Crystal record: Cu3NbSeS3 (R3m)

This crystal was modelled from Cu3NbS4 (P-43m) by replacing 25% of the S by Se in an ordered pattern.

Method
PBE: plane-wave DFT, gave the structure
HSE06: hybrid DFT, at the PBE geometry

Computing times, on virtual CPUs of a shared Intel Xeon (Granite Rapids) server
Method | k-points | One run
PBE | 5×5×5 | 77 s on 1 CPU
HSE06 | 3×3×3 | 1.7 min on 2 CPUs
One run is the wall time to compute the 8-atom cell from scratch, at fixed geometry with those k-points, plus any analysis of its bands, orbitals and charges, which differs between methods.

The HSE06 k-mesh misses a band edge, which was reached by a step of 0.38 eV along the PBE bands. The formation energy's elemental references include the S8 molecule.

Structure
The crystal is trigonal (R3m). Its primitive cell in POSCAR format:
Cu3NbSeS3
1.0
5.5843 0.0534 0.0534
0.0534 5.5843 -0.0534
0.0534 -0.0534 5.5843
Se S Cu Nb
1 3 3 1
Direct
0.2589 0.7411 0.7411
0.7587 0.7676 0.2414
0.7587 0.2414 0.7676
0.2324 0.2414 0.2414
0.5028 0.006 0.006
0.994 0.006 0.4972
0.994 0.4972 0.006
0.0006 0.9994 0.9994

Stability
At 0 K, PBE finds no imaginary vibration at the zone centre.

Properties
Property | Method and value
Band gap (eV) | PBE gives 1.56, HSE06 gives 2.52
Formation energy (eV/atom) | PBE gives −0.603
Volume per atom (Å³) | PBE gives 21.76
Mean static permittivity | PBE gives 6.9
Bulk modulus (GPa) | PBE gives 38
Harmonic-mean electron mass (m_e) | PBE gives 1.226
Harmonic-mean hole mass (m_e) | PBE gives 0.76
Mean electronic permittivity | PBE gives 6.62
Shear modulus (GPa) | PBE gives 25
Debye temperature from elasticity (K) | PBE gives 281

In PBE the gap is indirect; the valence edge is mainly Cu d and S p.